Hexagonal WReSe4 from first principles

This crystal was derived from MoReTe4 (P-6m2; itself made from MoS2 by substitution) by replacing Te by Se, then replacing Mo by W.

How was it computed?
Structure relaxed by PBE+D3(BJ) in the program GPAW.

Computing times, on virtual CPUs of a shared server
Method | k-points | One run
PBE+D3(BJ) (GPAW) | 13×13×3 | 2.4 min on 2 CPUs
r2SCAN (GPAW) | 13×13×3 | 3.9 min on 2 CPUs
One run is the wall time to compute the 6-atom cell from scratch, at fixed geometry with those k-points, plus any analysis of its bands, orbitals and charges, which differs between methods.

A machine-learned potential finds that this structure, once disturbed, distorts and gains at least 34 meV per atom. The density of states is a broadened average over interpolated bands, and can be 20% or more from the value at the Fermi level itself.

Where are the atoms?
The crystal is hexagonal (P-6m2). Its primitive cell in JSON:
{"lattice_angstrom": [[3.2582, 0.0, 0.0], [-1.6291, 2.8217, 0.0], [0.0, 0.0, 12.713]], "species": ["W", "Se", "Se", "Se", "Se", "Re"], "fractional": [[0.6667, 0.3333, 0.0], [0.6667, 0.3333, 0.3674], [0.3333, 0.6667, 0.1334], [0.6667, 0.3333, 0.6326], [0.3333, 0.6667, 0.8666], [0.3333, 0.6667, 0.5]]}

What does the calculation predict?
Property | PBE+D3(BJ)
Formation energy (eV/atom) | −0.321
Volume per atom (Å³) | 19.48
Density of states at E_F (states/eV per atom) | 0.56

It has no band gap in PBE+D3(BJ), and the states at the Fermi level are mainly Re d.